Relaxed structures from a DFT study of interstitial Zn in Y2O3 (Ia-3)

They can include metastable forms and reference structures, such as a clean host or a free molecule. Learned potentials proposed many of the starting structures, and made any amorphous part.

A periodic cell (O48Y32Zn, charge +2), relaxed in r2SCAN:
81
Lattice="0 0 -10.6087 0 10.6087 0 10.6087 0 0" pbc="T T T"
O 3.824 1.376 -9.58
O 6.784 3.907 -9.586
O 1.474 6.679 -9.579
O 9.083 9.194 -9.559
O 6.675 1.072 -9.153
O 1.001 3.822 -9.236
O 6.315 6.778 -9.237
O 4.265 9.118 -9.24
O 9.743 1.299 -9.132
O 3.898 4.249 -9.131
O 9.191 6.286 -9.146
O 1.36 9.57 -9.099
Y 5.286 2.681 -8.318
Y 10.563 7.79 -8.347
Y 2.31 5.298 -7.967
Y 7.56 5.296 -7.966
Zn 0.217 10.6 -7.965
Y 3.137 10.602 -7.965
Y 8.126 10.604 -7.961
Y 10.561 2.805 -7.585
Y 5.284 7.915 -7.611
O 1.355 1.025 -6.831
O 9.191 4.308 -6.783
O 3.896 6.346 -6.799
O 9.74 9.293 -6.799
O 6.673 9.525 -6.776
O 4.265 1.479 -6.689
O 6.315 3.818 -6.691
O 1.002 6.771 -6.693
O 9.075 1.396 -6.376
O 1.474 3.916 -6.354
O 6.785 6.689 -6.345
O 3.823 9.222 -6.348
Y 2.672 2.325 -5.301
Y 7.913 3.003 -5.304
Y 5.279 5.311 -5.301
Y 10.592 5.304 -5.276
Y 2.619 7.624 -5.315
Y 7.925 8.288 -5.288
Y 5.288 10.595 -5.276
Y 10.535 0.077 -5.129
O 6.779 1.367 -4.263
O 3.793 3.92 -4.271
O 9.095 6.686 -4.274
O 1.451 9.258 -4.262
O 1.065 1.533 -3.924
O 9.539 3.801 -3.93
O 4.224 6.8 -3.937
O 6.352 9.083 -3.94
O 3.922 1.042 -3.818
O 6.654 4.261 -3.818
O 1.36 6.349 -3.818
O 9.197 9.551 -3.806
Y 5.287 2.664 -2.997
Y 10.598 7.921 -3.006
Y 2.976 5.298 -2.659
Y 8.271 5.296 -2.659
Y 2.331 10.601 -2.66
Y 7.566 10.601 -2.66
Y 10.6 2.672 -2.315
Y 5.288 7.93 -2.324
O 9.197 1.042 -1.513
O 1.361 4.245 -1.502
O 6.653 6.333 -1.506
O 3.924 9.553 -1.503
O 6.353 1.511 -1.381
O 4.225 3.795 -1.384
O 9.539 6.793 -1.39
O 1.066 9.06 -1.397
O 1.454 1.336 -1.06
O 3.793 6.676 -1.05
O 6.779 9.228 -1.055
O 9.097 3.906 -1.047
Y 10.537 10.517 -0.193
Y 5.286 0 -0.044
Y 7.925 2.306 -0.032
Y 2.62 2.972 -0.006
Y 5.279 5.285 -0.019
Y 10.591 5.289 -0.044
Y 7.912 7.588 -0.018
Y 2.673 8.271 -0.02

A periodic cell (O48Y32Zn), relaxed in r2SCAN:
81
Lattice="0 0 -10.6087 0 10.6087 0 10.6087 0 0" pbc="T T T"
Y 5.295 5.3 -10.607
Y 2.665 8.336 -10.606
Y 5.368 10.604 -10.602
Y 2.666 3.048 -10.518
O 4.025 1.426 -9.645
O 6.819 3.938 -9.574
O 1.503 6.758 -9.556
O 9.021 9.157 -9.555
Zn 1.158 1.184 -9.432
O 9.621 1.373 -9.346
O 0.97 4.022 -9.186
O 6.315 6.788 -9.22
O 4.248 9.15 -9.211
O 1.272 9.612 -9.24
O 6.762 1.058 -9.111
O 3.923 4.284 -9.096
O 9.226 6.36 -9.116
Y 5.355 2.665 -8.315
Y 10.602 7.971 -8.295
Y 8.341 0.009 -7.95
Y 3.05 0.098 -7.954
Y 7.623 5.314 -7.947
Y 2.301 5.354 -7.949
Y 0.093 2.674 -7.552
Y 5.3 7.975 -7.603
O 9.24 4.283 -6.791
O 3.935 6.369 -6.781
O 6.696 9.583 -6.808
O 4.286 1.517 -6.691
O 6.368 3.832 -6.679
O 1.042 6.82 -6.675
O 9.577 9.127 -6.663
O 1.425 0.975 -6.593
O 9.15 1.407 -6.364
O 1.516 3.926 -6.325
O 6.798 6.698 -6.348
O 3.819 9.242 -6.335
Y 5.301 0.006 -5.322
Y 2.668 2.299 -5.261
Y 7.971 3.012 -5.311
Y 0.006 5.3 -5.311
Y 5.31 5.311 -5.304
Y 2.668 7.627 -5.301
Y 7.953 8.305 -5.315
Y 10.605 0.011 -5.249
O 6.787 1.394 -4.299
O 9.108 6.664 -4.29
O 1.497 9.227 -4.255
O 3.832 3.935 -4.245
O 6.324 9.108 -3.953
O 1.06 1.503 -3.857
O 9.583 3.809 -3.92
O 4.265 6.799 -3.917
O 3.941 1.042 -3.795
O 6.698 4.267 -3.815
O 1.395 6.315 -3.825
O 9.214 9.54 -3.766
Y 0.006 7.9 -3.068
Y 5.314 2.669 -2.989
Y 7.546 0.005 -2.715
Y 8.304 5.3 -2.66
Y 3.011 5.301 -2.639
Y 2.322 10.6 -2.644
Y 0.008 2.662 -2.277
Y 5.3 7.953 -2.311
O 9.157 1.059 -1.594
O 1.404 4.248 -1.465
O 6.663 6.322 -1.506
O 1.065 9.017 -1.459
O 3.954 9.577 -1.487
O 6.36 1.498 -1.388
O 4.28 3.819 -1.373
O 9.54 6.849 -1.4
O 6.849 9.213 -1.076
O 1.376 1.269 -1.004
O 9.128 3.952 -1.037
O 3.81 6.694 -1.031
Y 10.286 10.277 -0.337
Y 7.974 2.318 -0.014
Y 0.012 5.365 -0.01
Y 7.9 7.546 0

A periodic cell (O48Y32Zn, charge -2), relaxed in r2SCAN:
81
Lattice="0 0 -10.6087 0 10.6087 0 10.6087 0 0" pbc="T T T"
Y 10.57 0.052 -10.562
Y 2.638 2.98 -10.6
Y 5.243 5.325 -10.599
Y 2.637 8.357 -10.596
O 3.926 1.44 -9.625
O 6.761 3.952 -9.591
O 9.053 9.186 -9.641
O 1.435 6.754 -9.546
O 1.753 10.015 -9.485
O 9.445 1.692 -9.328
O 1.027 3.832 -9.24
O 6.331 6.77 -9.219
O 4.39 9.076 -9.236
O 6.7 1.037 -9.124
O 3.897 4.276 -9.107
O 9.176 6.272 -9.139
Y 5.339 2.663 -8.328
Y 10.489 7.893 -8.176
Y 2.251 5.298 -7.947
Y 7.586 5.284 -7.949
Y 3.305 10.594 -7.926
Y 8.381 10.575 -7.944
Zn 0.738 10.291 -7.758
Y 10.579 2.61 -7.647
Y 5.338 7.941 -7.575
O 1.673 1.335 -7.038
O 9.196 4.251 -6.788
O 3.864 6.366 -6.819
O 6.677 9.573 -6.773
O 6.319 3.833 -6.686
O 0.939 6.654 -6.683
O 4.42 1.525 -6.637
O 9.292 8.814 -6.588
O 9.062 1.376 -6.279
O 1.473 3.943 -6.301
O 6.741 6.631 -6.325
O 3.98 9.218 -6.259
Y 2.502 7.748 -5.467
Y 5.368 0.015 -5.262
Y 2.66 2.304 -5.331
Y 7.922 3.002 -5.309
Y 5.213 5.312 -5.309
Y 10.581 5.257 -5.28
Y 10.542 10.479 -5.299
Y 7.843 8.203 -5.206
O 3.769 3.932 -4.254
O 6.806 1.404 -4.206
O 9.068 6.625 -4.204
O 1.455 9.214 -4.156
O 1.012 1.464 -4.004
O 9.505 3.783 -3.914
O 4.226 6.824 -3.948
O 6.304 9.145 -3.859
O 3.904 1.052 -3.793
O 6.62 4.274 -3.811
O 1.344 6.357 -3.832
O 9.194 9.505 -3.777
Y 5.266 2.66 -2.992
Y 10.588 7.926 -2.959
Y 2.963 5.344 -2.683
Y 2.271 0.005 -2.639
Y 7.609 -0.001 -2.635
Y 8.25 5.279 -2.64
Y 10.595 2.649 -2.337
Y 5.245 7.958 -2.312
O 9.209 1.077 -1.536
O 1.361 4.283 -1.51
O 6.625 6.336 -1.503
O 3.904 9.577 -1.494
O 6.308 1.483 -1.404
O 4.232 3.827 -1.378
O 9.524 6.771 -1.369
O 0.983 9.104 -1.361
O 1.464 1.431 -1.104
O 9.111 3.938 -1.062
O 6.784 9.209 -1.059
O 3.767 6.691 -1.047
Y 5.339 0 -0.014
Y 7.905 2.351 -0.046
Y 10.595 5.311 -0.002
Y 7.924 7.582 -0.004

A periodic cell (O48Y32Zn, charge -1, atomic moments summing to 0.6 μB), relaxed in r2SCAN:
81
Lattice="0 0 -10.6087 0 10.6087 0 10.6087 0 0" pbc="T T T"
Y 2.64 2.981 -10.603
Y 5.253 5.32 -10.6
Y 2.638 8.36 -10.601
O 3.933 1.443 -9.618
O 6.775 3.944 -9.588
O 9.092 9.177 -9.615
O 1.429 6.774 -9.524
O 1.731 10.036 -9.478
O 9.513 1.609 -9.304
O 1.031 3.846 -9.241
O 6.329 6.777 -9.221
O 4.371 9.094 -9.239
O 6.714 1.032 -9.118
O 3.903 4.277 -9.106
O 9.166 6.262 -9.146
Y 5.346 2.672 -8.329
Y 10.438 7.822 -8.154
Y 3.296 0.026 -7.956
Y 2.268 5.312 -7.952
Y 7.571 5.289 -7.947
Y 8.351 10.556 -7.938
Zn 0.698 10.289 -7.798
Y 10.579 2.67 -7.643
Y 5.323 7.946 -7.583
O 1.612 1.287 -7.008
O 9.2 4.268 -6.787
O 3.874 6.363 -6.809
O 6.653 9.575 -6.773
O 4.391 1.536 -6.651
O 6.327 3.828 -6.682
O 0.971 6.691 -6.656
O 9.272 8.811 -6.583
O 9.095 1.37 -6.305
O 1.471 3.948 -6.319
O 6.732 6.637 -6.326
O 3.921 9.23 -6.286
Y 2.564 7.691 -5.389
Y 5.341 0.015 -5.268
Y 2.653 2.312 -5.33
Y 7.927 2.998 -5.307
Y 5.228 5.3 -5.307
Y 10.585 5.264 -5.267
Y 10.521 10.501 -5.273
Y 7.826 8.199 -5.197
O 3.771 3.933 -4.252
O 6.8 1.4 -4.225
O 9.07 6.626 -4.207
O 1.45 9.219 -4.204
O 1.005 1.467 -4.002
O 9.513 3.783 -3.917
O 4.221 6.825 -3.945
O 6.284 9.152 -3.86
O 3.901 1.059 -3.803
O 6.63 4.269 -3.812
O 1.353 6.352 -3.816
O 9.187 9.517 -3.775
Y 5.27 2.66 -2.99
Y 10.581 7.925 -2.976
Y 2.28 0.006 -2.66
Y 2.971 5.332 -2.664
Y 7.596 0.005 -2.641
Y 8.255 5.277 -2.635
Y 10.603 2.654 -2.335
Y 5.249 7.96 -2.301
O 9.212 1.073 -1.541
O 1.366 4.28 -1.503
O 6.632 6.339 -1.501
O 3.908 9.584 -1.495
O 6.33 1.498 -1.395
O 4.236 3.823 -1.376
O 9.529 6.78 -1.372
O 1 9.099 -1.387
O 1.472 1.42 -1.113
O 9.12 3.932 -1.051
O 6.79 9.216 -1.053
O 3.769 6.694 -1.037
Y 5.344 0.006 -0.019
Y 10.567 0.021 -0.037
Y 7.938 2.334 -0.02
Y 10.605 5.32 -0.014
Y 7.925 7.586 -0.008

A periodic cell (O48Y32Zn, charge +1, atomic moments summing to 0.8 μB), relaxed in r2SCAN:
81
Lattice="0 0 -10.6087 0 10.6087 0 10.6087 0 0" pbc="T T T"
Y 2.706 3.072 -10.576
Y 7.9 7.541 -10.603
Y 5.356 10.607 -10.598
O 3.928 1.401 -9.606
O 6.818 3.935 -9.572
Zn 1.125 1.135 -9.478
O 1.499 6.761 -9.549
O 9.025 9.155 -9.547
O 9.703 1.371 -9.332
O 1.008 3.925 -9.214
O 6.32 6.782 -9.218
O 4.248 9.138 -9.208
O 1.281 9.703 -9.245
O 6.762 1.066 -9.115
O 3.927 4.28 -9.109
O 9.241 6.353 -9.107
Y 5.344 2.667 -8.308
Y 10.6 7.97 -8.289
Y 3.074 0.039 -7.911
Y 2.307 5.345 -7.947
Y 7.619 5.316 -7.946
Y 8.334 10.607 -7.94
Y 5.312 7.962 -7.601
Y 0.038 2.707 -7.538
O 9.233 4.281 -6.786
O 3.932 6.362 -6.788
O 6.7 9.582 -6.805
O 1.401 1.01 -6.688
O 4.28 1.505 -6.687
O 6.362 3.826 -6.682
O 1.043 6.82 -6.68
O 9.586 9.133 -6.662
O 9.139 1.407 -6.364
O 1.504 3.928 -6.333
O 6.8 6.696 -6.345
O 3.827 9.235 -6.334
Y 5.308 0.004 -5.309
Y 10.607 0.015 -5.259
Y 2.669 2.307 -5.27
Y 7.962 3.014 -5.3
Y 0.004 5.307 -5.306
Y 5.309 5.31 -5.305
Y 2.669 7.62 -5.299
Y 7.956 8.303 -5.313
O 6.783 1.396 -4.295
O 3.826 3.932 -4.252
O 9.109 6.668 -4.282
O 1.506 9.241 -4.261
O 1.066 1.5 -3.853
O 9.583 3.811 -3.915
O 4.27 6.801 -3.919
O 6.333 9.109 -3.947
O 3.936 1.043 -3.795
O 6.696 4.27 -3.814
O 1.397 6.32 -3.832
O 9.226 9.554 -3.765
Y 0.012 7.899 -3.073
Y 5.316 2.669 -2.995
Y 7.541 0.012 -2.715
Y 3.014 5.314 -2.652
Y 8.304 5.302 -2.658
Y 2.326 10.6 -2.644
Y 10.607 2.674 -2.281
Y 5.302 7.956 -2.311
O 9.154 1.067 -1.589
O 1.407 4.249 -1.477
O 6.669 6.332 -1.506
O 1.069 9.024 -1.461
O 3.953 9.586 -1.481
O 6.353 1.507 -1.374
O 4.28 3.826 -1.381
O 9.555 6.849 -1.389
O 6.849 9.225 -1.06
O 9.134 3.952 -1.028
O 3.812 6.7 -1.031
O 1.37 1.281 -0.911
Y 10.244 10.24 -0.374
Y 7.97 2.325 -0.015
Y 5.305 5.308 -0.002
Y 0.016 5.355 -0.008
Y 2.674 8.333 -0.007

A periodic cell (O48Y32Zn, charge +1, atomic moments summing to 0.8 μB), relaxed in r2SCAN:
81
Lattice="0 0 -10.6087 0 10.6087 0 10.6087 0 0" pbc="T T T"
Y 2.64 3.051 -10.603
Y 5.269 5.299 -10.603
Y 7.935 7.439 -10.593
Zn 7.876 10.281 -10.53
O 6.786 3.905 -9.563
O 3.767 1.417 -9.542
O 1.483 6.716 -9.546
O 8.996 9.167 -9.431
O 4.212 9.151 -9.254
O 6.708 0.886 -9.216
O 9.55 1.532 -9.224
O 1.043 3.846 -9.225
O 6.316 6.759 -9.214
O 3.935 4.257 -9.086
O 9.226 6.325 -9.108
O 1.321 9.603 -9.125
Y 5.308 2.647 -8.313
Y 10.596 7.969 -8.276
Y 2.965 0.009 -7.939
Y 2.314 5.335 -7.946
Y 7.591 5.302 -7.934
Y 8.317 0.057 -7.777
Y 0.007 2.7 -7.605
Y 5.302 7.996 -7.63
O 1.371 1.075 -6.801
O 9.223 4.291 -6.793
O 3.929 6.391 -6.809
O 6.678 9.602 -6.755
O 4.271 1.496 -6.695
O 6.333 3.815 -6.693
O 1.044 6.836 -6.686
O 9.571 9.154 -6.645
O 9.141 1.434 -6.289
O 1.494 3.965 -6.348
O 6.79 6.711 -6.348
O 3.808 9.252 -6.349
Y 0.026 0.034 -5.277
Y 5.277 0.015 -5.283
Y 2.669 2.345 -5.329
Y 7.955 3.053 -5.292
Y 5.291 5.333 -5.319
Y 0.001 5.353 -5.316
Y 2.652 7.636 -5.303
Y 7.947 8.316 -5.28
O 6.792 1.414 -4.291
O 3.807 3.959 -4.272
O 9.118 6.722 -4.262
O 1.495 9.256 -4.262
O 1.074 1.543 -3.951
O 9.571 3.877 -3.947
O 4.266 6.825 -3.932
O 6.357 9.153 -3.877
O 3.924 1.078 -3.808
O 6.68 4.301 -3.825
O 1.379 6.376 -3.81
O 9.23 9.596 -3.81
Y 5.298 2.695 -3.018
Y 10.604 7.989 -2.99
Y 2.289 0.036 -2.683
Y 7.638 0.086 -2.725
Y 3.003 5.336 -2.662
Y 8.307 5.335 -2.681
Y 0.058 2.757 -2.374
Y 5.277 7.949 -2.307
O 9.301 1.23 -1.673
O 1.409 4.325 -1.475
O 6.668 6.326 -1.49
O 3.873 9.559 -1.543
O 6.326 1.517 -1.403
O 4.257 3.821 -1.379
O 9.565 6.817 -1.379
O 1.012 9.174 -1.373
O 1.526 1.425 -1.053
O 9.138 4.006 -1.061
O 3.797 6.696 -1.03
O 6.677 9.164 -0.93
Y 5.084 0.079 -0.08
Y 7.993 2.41 -0.073
Y 0.053 0.109 -0.031
Y 0.026 5.334 -0.002
Y 2.606 8.31 -0.007

A periodic cell (O48Y32Zn, charge +1, atomic moments summing to 0.7 μB), relaxed in r2SCAN:
81
Lattice="0 0 -10.6087 0 10.6087 0 10.6087 0 0" pbc="T T T"
Y 7.955 2.244 -10.585
Y 2.666 2.955 -10.607
Y 0.046 5.274 -10.561
Y 5.286 5.283 -10.568
Y 7.953 7.582 -10.576
O 3.825 1.33 -9.591
O 6.805 3.889 -9.565
O 1.51 6.662 -9.571
O 9.125 9.204 -9.57
O 9.582 1.459 -9.224
O 1.052 3.769 -9.218
O 6.351 6.779 -9.177
O 4.27 9.085 -9.237
O 6.687 0.989 -9.14
O 3.916 4.216 -9.081
O 9.242 6.316 -9.097
O 1.395 9.532 -9.132
Y 5.306 2.593 -8.334
Y 0.012 7.94 -8.307
Y 8.322 0 -7.99
Y 2.266 5.277 -7.977
Y 7.615 5.265 -7.969
Y 2.992 10.587 -7.977
Y 10.601 2.626 -7.61
Y 5.287 7.968 -7.608
O 3.865 6.364 -6.87
O 1.367 1.021 -6.811
O 9.222 4.242 -6.776
O 6.68 9.586 -6.817
O 4.233 1.504 -6.695
O 6.317 3.775 -6.7
O 1.009 6.764 -6.675
O 9.598 9.146 -6.71
O 9.105 1.366 -6.339
O 1.497 3.904 -6.331
O 6.79 6.65 -6.309
O 3.799 9.231 -6.345
Y 4.982 5.116 -5.489
Y 0.019 0.004 -5.306
Y 5.275 0.033 -5.309
Y 2.613 2.248 -5.302
Y 7.955 2.984 -5.303
Y 0.008 5.262 -5.288
Y 2.604 7.621 -5.309
Y 7.978 8.507 -5.348
Zn 7.091 6.246 -4.393
O 6.778 1.418 -4.255
O 9.056 6.646 -4.293
O 1.469 9.211 -4.256
O 3.74 3.86 -4.231
O 4.176 6.718 -3.992
O 1.042 1.454 -3.914
O 9.556 3.779 -3.868
O 6.685 4.333 -3.871
O 6.32 9.216 -3.949
O 3.924 1.041 -3.798
O 1.326 6.334 -3.791
O 9.223 9.578 -3.825
Y 5.291 2.642 -2.981
Y 10.588 7.946 -2.987
Y 7.59 0.008 -2.646
Y 2.971 5.294 -2.627
Y 2.33 10.559 -2.647
Y 8.405 5.177 -2.422
Y 5.376 7.856 -2.388
Y 0.033 2.586 -2.282
O 9.234 1.004 -1.482
O 1.38 4.225 -1.475
O 3.953 9.5 -1.531
O 6.34 1.477 -1.383
O 4.263 3.795 -1.365
O 6.728 6.238 -1.382
O 9.588 6.738 -1.359
O 1.043 9.072 -1.389
O 3.844 6.656 -1.063
O 6.81 9.168 -1.077
O 1.516 1.329 -1.04
O 9.185 3.839 -0.931
Y 2.679 8.268 -0.026
Y 5.305 10.547 -0.035
Y 0.014 10.567 -0.003

A periodic cell (O48Y32Zn), relaxed in r2SCAN:
81
Lattice="0 0 -10.6087 0 10.6087 0 10.6087 0 0" pbc="T T T"
Y 5.293 0.013 -10.558
Y 2.618 8.309 -10.555
O 6.747 3.845 -9.651
O 1.476 6.663 -9.575
O 9.119 9.205 -9.584
O 3.783 1.358 -9.545
O 9.568 1.474 -9.258
O 1.04 3.787 -9.266
O 6.34 6.751 -9.311
O 9.268 6.311 -9.203
O 4.269 9.095 -9.178
O 6.685 1.032 -9.104
O 3.907 4.227 -9.126
O 1.369 9.564 -9.101
Y 5.287 2.634 -8.332
Y 10.595 7.927 -8.342
Y 7.725 5.173 -8.109
Y 2.296 5.28 -7.985
Y 8.317 10.596 -7.976
Y 2.999 10.576 -7.925
Y 0.033 2.602 -7.645
Y 5.393 7.895 -7.619
O 1.384 1.014 -6.771
O 9.28 4.181 -6.846
O 3.932 6.305 -6.815
O 6.717 9.585 -6.783
O 4.232 1.525 -6.689
O 6.39 3.751 -6.74
O 7.151 6.595 -6.691
O 1.002 6.759 -6.715
O 9.625 9.123 -6.729
O 9.119 1.355 -6.37
O 1.503 3.905 -6.376
O 3.828 9.219 -6.282
Y 8.061 8.166 -5.458
Y 5.365 5.211 -5.436
Y 10.575 0.002 -5.295
Y 5.323 0.113 -5.341
Y 2.632 2.319 -5.293
Y 7.989 2.977 -5.332
Y 10.597 5.253 -5.328
Y 2.538 7.611 -5.334
Zn 5.458 7.818 -4.757
O 6.82 1.402 -4.27
O 3.826 3.99 -4.299
O 9.129 6.636 -4.289
O 1.435 9.218 -4.274
O 1.029 1.476 -3.924
O 9.561 3.782 -3.941
O 6.678 4.248 -3.869
O 9.14 9.508 -3.851
O 3.904 1.093 -3.815
O 1.321 6.308 -3.84
O 4.001 7.015 -3.716
O 6.001 9.355 -3.672
Y 5.299 2.67 -3.006
Y 10.573 7.936 -3.01
Y 2.967 5.319 -2.652
Y 8.266 5.298 -2.687
Y 2.313 10.581 -2.662
Y 7.564 10.599 -2.65
Y 10.589 2.629 -2.318
Y 5.235 7.98 -2.032
O 9.221 1.01 -1.516
O 1.374 4.228 -1.53
O 6.665 6.316 -1.488
O 6.321 1.486 -1.384
O 4.229 3.797 -1.408
O 9.551 6.769 -1.417
O 1.022 9.088 -1.387
O 3.864 9.605 -1.369
O 1.485 1.351 -1.063
O 9.099 3.908 -1.062
O 6.793 9.234 -0.959
O 3.764 6.652 -0.94
Y 0.018 5.285 -0.059
Y 7.953 2.27 -0.034
Y 2.641 2.966 -0.023
Y 5.287 5.256 -0.002
Y 7.964 7.578 -0.012
Y 10.601 10.587 -0.024

A periodic cell (O48Y32Zn), relaxed in r2SCAN:
81
Lattice="0 0 -10.6087 0 10.6087 0 10.6087 0 0" pbc="T T T"
Y 0.04 0.008 -10.591
O 3.946 1.359 -9.659
O 6.846 3.923 -9.587
O 1.513 6.706 -9.571
O 9.142 9.237 -9.565
O 9.595 1.482 -9.221
O 0.895 3.946 -9.246
O 3.967 4.343 -9.182
O 6.377 6.792 -9.244
O 4.294 9.074 -9.236
O 6.75 1.033 -9.128
O 9.242 6.375 -9.125
O 1.411 9.544 -9.115
Y 5.427 2.654 -8.357
Y 0.01 7.958 -8.302
Y 2.29 5.331 -7.963
Y 7.644 5.31 -7.972
Y 3.036 10.47 -7.961
Zn 2.694 2.51 -7.948
Y 8.331 10.593 -7.949
Y 10.58 2.658 -7.607
Y 5.335 7.916 -7.611
O 9.228 4.268 -6.796
O 3.929 6.328 -6.797
O 6.697 9.546 -6.808
O 1.418 0.91 -6.676
O 4.312 1.457 -6.688
O 6.379 3.801 -6.707
O 1.053 6.798 -6.684
O 9.576 9.1 -6.672
O 9.13 1.372 -6.343
O 6.81 6.661 -6.348
O 3.848 9.186 -6.34
O 1.439 3.92 -6.232
Y 7.969 2.991 -5.302
Y 5.31 5.276 -5.327
Y 10.599 5.31 -5.295
Y 2.663 7.593 -5.294
Y 7.967 8.289 -5.302
Y 0.004 10.588 -5.273
Y 5.327 10.596 -5.309
Y 2.639 2.276 -5.189
O 6.818 1.369 -4.266
O 9.116 6.682 -4.253
O 3.822 3.899 -4.243
O 1.515 9.215 -4.239
O 1.049 1.47 -3.874
O 9.568 3.802 -3.925
O 4.281 6.776 -3.942
O 6.364 9.111 -3.937
O 3.95 1.023 -3.791
O 6.69 4.251 -3.824
O 1.386 6.344 -3.806
O 9.234 9.537 -3.798
Y 5.332 2.639 -2.988
Y 0.009 7.955 -2.992
Y 3.016 5.299 -2.665
Y 8.302 5.307 -2.664
Y 7.639 10.599 -2.659
Y 2.325 10.587 -2.625
Y 0.006 2.659 -2.299
Y 5.327 7.948 -2.331
O 9.264 1.033 -1.489
O 1.396 4.262 -1.51
O 6.7 6.357 -1.516
O 3.959 9.549 -1.497
O 6.395 1.485 -1.383
O 4.283 3.805 -1.393
O 9.552 6.826 -1.397
O 1.069 9.108 -1.367
O 9.125 3.937 -1.062
O 3.833 6.676 -1.07
O 6.834 9.219 -1.074
O 1.513 1.384 -1.033
Y 8.009 2.297 -0.018
Y 2.647 3.021 -0.033
Y 0.004 5.349 -0.029
Y 5.334 5.307 -0.034
Y 7.975 7.625 -0.01
Y 2.684 8.278 -0.019
Y 5.363 10.584 -0.015

A periodic cell (O48Y32Zn, charge -1, atomic moments summing to 0.6 μB), relaxed in r2SCAN:
81
Lattice="0 0 -10.6087 0 10.6087 0 10.6087 0 0" pbc="T T T"
Y 2.68 3.02 -10.606
Y 10.598 5.311 -10.579
O 3.805 1.397 -9.571
O 6.809 3.944 -9.579
O 9.09 9.226 -9.558
O 1.493 6.692 -9.549
O 4.255 9.125 -9.27
O 9.525 1.496 -9.244
O 1.037 3.81 -9.212
O 6.378 6.83 -9.241
O 6.66 1.042 -9.149
O 3.935 4.275 -9.122
O 9.225 6.377 -9.103
O 1.359 9.563 -9.129
Y 5.316 2.667 -8.321
Y 0 7.955 -8.296
Y 2.309 5.304 -7.964
Y 7.634 5.308 -7.971
Y 2.992 10.604 -7.994
Y 8.283 10.607 -7.979
Y 5.308 7.961 -7.652
Y 10.595 2.637 -7.639
O 1.367 1.029 -6.832
O 9.25 4.257 -6.8
O 3.945 6.352 -6.834
O 6.692 9.54 -6.845
O 4.27 1.491 -6.748
O 6.383 3.809 -6.714
O 1.044 6.777 -6.682
O 9.543 9.092 -6.706
O 9.105 1.36 -6.365
O 1.494 3.905 -6.393
O 6.831 6.692 -6.396
O 3.809 9.222 -6.405
Y 2.639 2.294 -5.382
Y 5.316 10.601 -5.373
Y 7.963 2.993 -5.321
Y 0.048 5.252 -5.273
Y 5.355 5.319 -5.332
Y 2.665 7.612 -5.34
Y 7.964 8.281 -5.326
Y 10.606 10.566 -5.33
O 3.973 3.906 -4.453
O 6.803 1.368 -4.294
O 9.128 6.66 -4.276
O 1.491 9.184 -4.287
O 3.898 0.889 -3.997
O 4.274 6.811 -3.957
O 6.351 9.101 -3.966
O 0.905 1.333 -3.909
O 9.539 3.804 -3.923
O 6.718 4.269 -3.831
O 1.401 6.362 -3.829
O 9.222 9.531 -3.827
Y 5.315 2.631 -3.029
Y 10.606 7.933 -3.016
Zn 2.596 2.632 -2.695
Y 3.019 5.322 -2.7
Y 8.29 5.316 -2.657
Y 2.291 10.552 -2.655
Y 7.607 10.596 -2.686
Y 10.543 2.675 -2.299
Y 5.302 7.967 -2.329
O 9.181 1.036 -1.511
O 6.692 6.387 -1.512
O 3.906 9.543 -1.515
O 6.352 1.492 -1.418
O 4.435 3.975 -1.413
O 1.4 4.42 -1.35
O 9.559 6.808 -1.378
O 1.028 9.1 -1.389
O 3.811 6.719 -1.057
O 6.78 9.249 -1.066
O 9.095 3.935 -1.043
O 1.328 1.409 -0.92
Y 5.257 0.04 -0.064
Y 7.927 2.304 -0.018
Y 5.311 5.358 -0.002
Y 7.954 7.636 -0.016
Y 2.638 8.291 -0.009
Y 10.561 10.599 -0.015

A periodic cell (O48Y32Zn, charge -1, atomic moments summing to 0.7 μB), relaxed in r2SCAN:
81
Lattice="0 0 -10.6087 0 10.6087 0 10.6087 0 0" pbc="T T T"
Y 5.341 0.004 -10.598
Y 2.664 8.331 -10.594
Y 2.665 3.037 -10.517
O 4.005 1.438 -9.619
O 6.817 3.946 -9.572
O 1.51 6.735 -9.554
Zn 1.116 1.133 -9.483
O 9.014 9.165 -9.491
O 9.565 1.414 -9.319
O 0.997 4.004 -9.174
O 6.337 6.813 -9.24
O 4.246 9.158 -9.201
O 1.295 9.564 -9.201
O 6.737 1.06 -9.104
O 3.932 4.293 -9.095
O 9.232 6.361 -9.134
Y 5.355 2.67 -8.31
Y 10.602 7.969 -8.294
Y 3.037 0.098 -7.953
Y 7.631 5.329 -7.965
Y 8.332 0.02 -7.949
Y 2.306 5.355 -7.943
Y 0.096 2.668 -7.571
Y 5.302 7.977 -7.614
O 9.243 4.295 -6.793
O 3.936 6.374 -6.777
O 6.688 9.584 -6.803
O 4.294 1.519 -6.683
O 6.373 3.836 -6.679
O 1.043 6.818 -6.667
O 9.582 9.129 -6.679
O 1.439 0.999 -6.61
O 9.159 1.414 -6.366
O 6.793 6.695 -6.361
O 1.519 3.933 -6.318
O 3.821 9.244 -6.322
Y 0.005 0.017 -5.275
Y 5.317 0.005 -5.303
Y 2.673 2.305 -5.259
Y 7.976 3.001 -5.311
Y 0.006 5.314 -5.296
Y 5.313 5.313 -5.301
Y 2.65 7.632 -5.285
Y 7.955 8.31 -5.331
O 6.813 1.374 -4.279
O 9.092 6.674 -4.284
O 1.479 9.232 -4.253
O 3.837 3.936 -4.241
O 1.062 1.51 -3.879
O 9.585 3.812 -3.927
O 4.254 6.794 -3.919
O 6.33 9.092 -3.941
O 9.199 9.574 -3.889
O 3.948 1.043 -3.796
O 6.697 4.254 -3.821
O 1.375 6.337 -3.8
Y 5.33 2.65 -2.983
Y 10.541 7.967 -3.011
Y 8.312 5.282 -2.659
Y 3.002 5.304 -2.637
Y 7.603 10.541 -2.648
Y 2.322 10.601 -2.645
Y 0.021 2.663 -2.284
Y 5.284 7.955 -2.303
O 9.164 1.123 -1.6
O 1.414 4.247 -1.456
O 6.674 6.329 -1.522
O 1.124 9.014 -1.45
O 3.937 9.582 -1.484
O 6.361 1.479 -1.383
O 4.294 3.82 -1.371
O 9.574 6.725 -1.415
O 1.414 1.296 -1.051
O 9.131 3.935 -1.031
O 3.813 6.688 -1.029
O 6.728 9.199 -1.041
Y 10.232 10.23 -0.385
Y 7.967 7.603 -0.074
Y 7.968 2.32 -0.014
Y 0.018 5.339 -0.001
Y 5.312 5.317 0
